Relaxed structures: Ga2Al2P3Sb

One point defect at a time was put into Ga2Al2P3Sb: Sb vacancy; Al-on-Sb antisite. The perfect cell has 32 atoms. Its lattice was held, and the atoms relaxed.

Ga2Al2P3Sb (P3m1), relaxed in r2SCAN+D4 (our DFT code):
{"group": "P3m1", "cell": {"a": 3.956, "c": 13.073}, "sites": [["Al", "1a", 0, 0, 0.2451], ["Al", "1a", 0, 0, 0.7673], ["Ga", "1c", "2/3", "1/3", 0.0049], ["Ga", "1c", "2/3", "1/3", 0.481], ["P", "1a", 0, 0, 0.0631], ["P", "1c", "2/3", "1/3", 0.3012], ["P", "1c", "2/3", "1/3", 0.823], ["Sb", "1a", 0, 0, 0.5644]]}

Ga2Al2P3Sb (P3m1), relaxed in r2SCAN-L (VASP):
{"group": "P3m1", "cell": {"a": 3.96, "c": 13.1}, "sites": [["Al", "1a", 0, 0, 0.2447], ["Al", "1a", 0, 0, 0.7672], ["Ga", "1b", "1/3", "2/3", 0.0049], ["Ga", "1b", "1/3", "2/3", 0.4812], ["P", "1a", 0, 0, 0.0634], ["P", "1b", "1/3", "2/3", 0.3008], ["P", "1b", "1/3", "2/3", 0.8229], ["Sb", "1a", 0, 0, 0.5649]]}

A neutral Sb vacancy in Ga2Al2P3Sb (P3m1), 32-atom cell, spin-polarized, relaxed in r2SCAN (our DFT code):
{"group": "P3m1", "cell": {"a": 7.941, "c": 13.119}, "sites": [["Al", "1a", 0, 0, 0.1873], ["Al", "1a", 0, 0, 0.7615], ["Al", "3d", 0.0001, 0.5001, 0.7514], ["Al", "3d", 0.0067, 0.5033, 0.2414], ["Ga", "1b", "1/3", "2/3", 0.5143], ["Ga", "1b", "1/3", "2/3", 0.996], ["Ga", "3d", 0.2683, 0.1341, 0.5158], ["Ga", "3d", 0.3402, 0.1701, 0.9955], ["P", "1a", 0, 0, 0.9454], ["P", "1b", "1/3", "2/3", 0.1778], ["P", "1b", "1/3", "2/3", 0.6966], ["P", "3d", 0.0013, 0.5007, 0.9357], ["P", "3d", 0.3286, 0.1643, 0.699], ["P", "3d", 0.3409, 0.1704, 0.1799], ["Sb", "3d", 0.5058, 0.0116, 0.4433]]}

A neutral Sb vacancy in Ga2Al2P3Sb (P3m1), 32-atom cell, spin-polarized, relaxed in PBEsol (our DFT code):
{"group": "P3m1", "cell": {"a": 7.925, "c": 13.07}, "sites": [["Al", "1a", 0, 0, 0.1677], ["Al", "1a", 0, 0, 0.7659], ["Al", "3d", 0.0052, 0.5026, 0.2422], ["Al", "3d", 0.5008, 0.0016, 0.7502], ["Ga", "1b", "1/3", "2/3", 0.5157], ["Ga", "1b", "1/3", "2/3", 0.9972], ["Ga", "3d", 0.2424, 0.1212, 0.5154], ["Ga", "3d", 0.3468, 0.1734, 0.996], ["P", "1a", 0, 0, 0.9529], ["P", "1b", "1/3", "2/3", 0.1795], ["P", "1b", "1/3", "2/3", 0.6969], ["P", "3d", 0.0029, 0.5015, 0.9345], ["P", "3d", 0.326, 0.163, 0.6992], ["P", "3d", 0.343, 0.1715, 0.1795], ["Sb", "3d", 0.5119, 0.0237, 0.446]]}

A neutral Sb vacancy in Ga2Al2P3Sb (P3m1), 32-atom cell, spin-polarized, relaxed in r2SCAN+D4 (our DFT code):
{"group": "P3m1", "cell": {"a": 7.911, "c": 13.073}, "sites": [["Al", "1a", 0, 0, 0.188], ["Al", "1a", 0, 0, 0.7617], ["Al", "3d", 0.0069, 0.5034, 0.2417], ["Al", "3d", 0.5, 0.0001, 0.7512], ["Ga", "1b", "1/3", "2/3", 0.5143], ["Ga", "1b", "1/3", "2/3", 0.9957], ["Ga", "3d", 0.2663, 0.1332, 0.5153], ["Ga", "3d", 0.3402, 0.1701, 0.9957], ["P", "1a", 0, 0, 0.9455], ["P", "1b", "1/3", "2/3", 0.1777], ["P", "1b", "1/3", "2/3", 0.6967], ["P", "3d", 0.0012, 0.5006, 0.9356], ["P", "3d", 0.3283, 0.1642, 0.6986], ["P", "3d", 0.3411, 0.1706, 0.1802], ["Sb", "3d", 0.5061, 0.0122, 0.4435]]}

A neutral Al-on-Sb antisite in Ga2Al2P3Sb (P3m1), 32-atom cell, spin-polarized, relaxed in r2SCAN (our DFT code):
{"group": "P3m1", "cell": {"a": 7.941, "c": 13.119}, "sites": [["Al", "1a", 0, 0, 0.2328], ["Al", "1a", 0, 0, 0.425], ["Al", "1a", 0, 0, 0.7578], ["Al", "3d", 0.0016, 0.5008, 0.7555], ["Al", "3d", 0.5009, 0.0018, 0.2307], ["Ga", "1b", "1/3", "2/3", 0.5166], ["Ga", "1b", "1/3", "2/3", 0.996], ["Ga", "3d", 0.3126, 0.1563, 0.5233], ["Ga", "3d", 0.3348, 0.1674, 0.9945], ["P", "1a", 0, 0, 0.9384], ["P", "1b", "1/3", "2/3", 0.1778], ["P", "1b", "1/3", "2/3", 0.6967], ["P", "3d", 0.0014, 0.5007, 0.9365], ["P", "3d", 0.3337, 0.1669, 0.175], ["P", "3d", 0.3339, 0.1669, 0.7014], ["Sb", "3d", 0.5028, 0.0056, 0.436]]}

A neutral Al-on-Sb antisite in Ga2Al2P3Sb (P3m1), 32-atom cell, spin-polarized, relaxed in PBEsol (our DFT code):
{"group": "P3m1", "cell": {"a": 7.925, "c": 13.07}, "sites": [["Al", "1a", 0, 0, 0.2296], ["Al", "1a", 0, 0, 0.4215], ["Al", "1a", 0, 0, 0.7591], ["Al", "3d", 0.0022, 0.5011, 0.7551], ["Al", "3d", 0.501, 0.0019, 0.2313], ["Ga", "1b", "1/3", "2/3", 0.5151], ["Ga", "1b", "1/3", "2/3", 0.9964], ["Ga", "3d", 0.3046, 0.1523, 0.5242], ["Ga", "3d", 0.3355, 0.1678, 0.994], ["P", "1a", 0, 0, 0.9399], ["P", "1b", "1/3", "2/3", 0.1784], ["P", "1b", "1/3", "2/3", 0.6956], ["P", "3d", 0.0018, 0.5009, 0.9366], ["P", "3d", 0.3332, 0.1666, 0.7022], ["P", "3d", 0.3344, 0.1672, 0.1746], ["Sb", "3d", 0.5051, 0.0101, 0.4367]]}

A neutral Al-on-Sb antisite in Ga2Al2P3Sb (P3m1), 32-atom cell, spin-polarized, relaxed in r2SCAN+D4 (our DFT code):
{"group": "P3m1", "cell": {"a": 7.911, "c": 13.073}, "sites": [["Al", "1a", 0, 0, 0.2325], ["Al", "1a", 0, 0, 0.4246], ["Al", "1a", 0, 0, 0.7579], ["Al", "3d", 0.0017, 0.5008, 0.7555], ["Al", "3d", 0.5009, 0.0018, 0.2308], ["Ga", "1b", "1/3", "2/3", 0.5166], ["Ga", "1b", "1/3", "2/3", 0.996], ["Ga", "3d", 0.3119, 0.1559, 0.5234], ["Ga", "3d", 0.3348, 0.1674, 0.9944], ["P", "1a", 0, 0, 0.9385], ["P", "1b", "1/3", "2/3", 0.1779], ["P", "1b", "1/3", "2/3", 0.6967], ["P", "3d", 0.0014, 0.5007, 0.9366], ["P", "3d", 0.3337, 0.1669, 0.175], ["P", "3d", 0.3338, 0.1669, 0.7015], ["Sb", "3d", 0.503, 0.0059, 0.4359]]}
